Relaxed structures: Zr2VN2

Films of Zr2VN2 were cut with (001), (100) or (110) faces. Each has the bulk's composition, and bare surfaces. Indices refer to the conventional cell of the ordered crystal (C2/m). The in-plane lattice was held at the bulk's, and all atoms relaxed.

Zr2VN2 (C2/m), relaxed in PBEsol:
{"group": "C2/m", "cell": {"a": 9.971, "b": 4.599, "c": 6.112, "beta": 115.47}, "sites": [["N", "4i", 0.0074, 0.5, 0.2591], ["N", "4i", 0.1726, 0, 0.0904], ["V", "4i", 0.1397, 0.5, 0.6059], ["Zr", "4i", 0.0231, 0, 0.2702], ["Zr", "4i", 0.176, 0.5, 0.1053]]}

The (001) surface of Zr2VN2 (C2/m), 11.0 Å film, spin-polarized, relaxed in r2SCAN:
20
Lattice="4.6435 0 0 -2.3217 5.0227 0 0 0 22.8671" pbc="T T F"
V 2.322 0.254 6.575
Zr 0 2.069 7.207
N 2.322 2.111 7.153
N 0 4.093 8.135
Zr 2.322 4.081 8.081
N 0 1.161 9.149
Zr 2.322 1.131 9.304
N 2.322 3.226 10.096
Zr 0 3.135 10.174
V 0 0.072 10.842
V 2.322 2.85 12.025
Zr 0 4.809 12.693
N 2.322 4.718 12.771
Zr 0 1.791 13.563
N 2.322 1.762 13.718
N 0 3.852 14.732
Zr 2.322 3.864 14.786
N 0 0.811 15.714
Zr 2.322 0.853 15.66
V 0 2.668 16.292

The (001) surface of Zr2VN2 (C2/m), 11.0 Å film, spin-polarized, relaxed in PBEsol:
20
Lattice="4.5991 0 0 -2.2995 4.9854 0 0 0 22.8671" pbc="T T F"
V 2.3 0.301 6.662
N 2.3 2.098 7.118
Zr 0 2.064 7.254
N 0 4.105 8.13
Zr 2.3 4.067 8.109
N 0 1.155 9.184
Zr 2.3 1.147 9.301
N 2.3 3.23 10.113
Zr 0 3.143 10.156
V 0 0.091 10.845
V 2.3 2.81 12.022
Zr 0 4.743 12.711
N 2.3 4.656 12.754
Zr 0 1.753 13.566
N 2.3 1.745 13.683
N 0 3.781 14.737
Zr 2.3 3.819 14.758
Zr 2.3 0.836 15.613
N 0 0.802 15.749
V 0 2.6 16.205

The (100) surface of Zr2VN2 (C2/m), 9.0 Å film, spin-polarized, relaxed in r2SCAN:
20
Lattice="4.6435 0 0 0 6.1485 0 0 0 20.6704" pbc="T T F"
Zr 0 4.079 6.516
N 2.322 4.105 6.609
V 0 0.878 6.792
Zr 2.322 2.455 7.894
N 0 2.503 7.983
N 0 5.482 8.103
Zr 2.322 5.56 8.191
V 0 0.968 9.328
N 2.322 3.842 9.624
Zr 0 3.91 9.674
Zr 2.322 1.917 10.996
N 0 1.984 11.047
V 2.322 4.858 11.343
Zr 0 0.267 12.48
N 2.322 0.345 12.568
N 2.322 3.323 12.687
Zr 0 3.372 12.777
V 2.322 4.949 13.878
N 0 1.721 14.061
Zr 2.322 1.748 14.155

The (100) surface of Zr2VN2 (C2/m), 9.0 Å film, spin-polarized, relaxed in PBEsol:
20
Lattice="4.5991 0 0 0 6.1124 0 0 0 20.6704" pbc="T T F"
Zr 0 4.031 6.561
N 2.3 4.025 6.579
V 0 0.839 6.931
Zr 2.3 2.413 7.914
N 0 2.418 8.007
N 0 5.444 8.129
Zr 2.3 5.483 8.169
V 0 0.906 9.374
Zr 0 3.842 9.647
N 2.3 3.794 9.621
Zr 2.3 1.95 11.023
N 0 1.999 11.049
V 2.3 4.886 11.296
Zr 0 0.309 12.501
N 2.3 0.349 12.542
N 2.3 3.374 12.663
Zr 0 3.379 12.757
V 2.3 4.954 13.739
N 0 1.767 14.091
Zr 2.3 1.761 14.11

The (110) surface of Zr2VN2 (C2/m), 8.2 Å film, relaxed in r2SCAN:
20
Lattice="6.1485 -0.0149 0 -2.1692 5.0904 0 0 0 21.0022" pbc="T T F"
Zr 1.589 0.444 6.659
N -0.087 1.42 7.193
Zr 4.182 2.544 7.746
V 0.942 2.993 7.853
N -0.61 4.127 8.398
N 2.445 3.934 8.465
V 3.13 0.063 9.051
Zr -0.112 0.356 9.152
N 4.193 1.602 9.741
Zr 2.412 2.751 10.432
Zr -0.591 3.204 10.57
N 3.776 4.339 11.261
Zr 4.102 0.509 11.85
V 0.86 0.802 11.951
N -0.625 2.022 12.538
N 2.431 1.828 12.604
V 0.878 2.963 13.149
Zr 3.787 3.397 13.257
N 1.907 4.535 13.809
Zr 2.4 0.421 14.343

The (110) surface of Zr2VN2 (C2/m), 8.2 Å film, relaxed in PBEsol:
20
Lattice="6.1124 0.0002 0 -2.144 5.0543 0 0 0 21.0022" pbc="T T F"
Zr 1.571 0.415 6.691
N -0.091 1.403 7.194
Zr 4.151 2.544 7.78
V 0.92 2.943 7.894
N -0.589 4.094 8.422
N 2.419 3.912 8.467
V 3.107 0.073 9.061
Zr -0.131 0.34 9.159
N 4.164 1.593 9.755
Zr 2.415 2.752 10.449
Zr -0.591 3.172 10.553
N 3.772 4.331 11.247
Zr 4.099 0.529 11.843
V 0.861 0.796 11.941
N -0.595 2.012 12.536
N 2.413 1.83 12.58
V 0.904 2.981 13.108
Zr 3.786 3.38 13.222
N 1.915 4.521 13.808
Zr 2.397 0.455 14.311
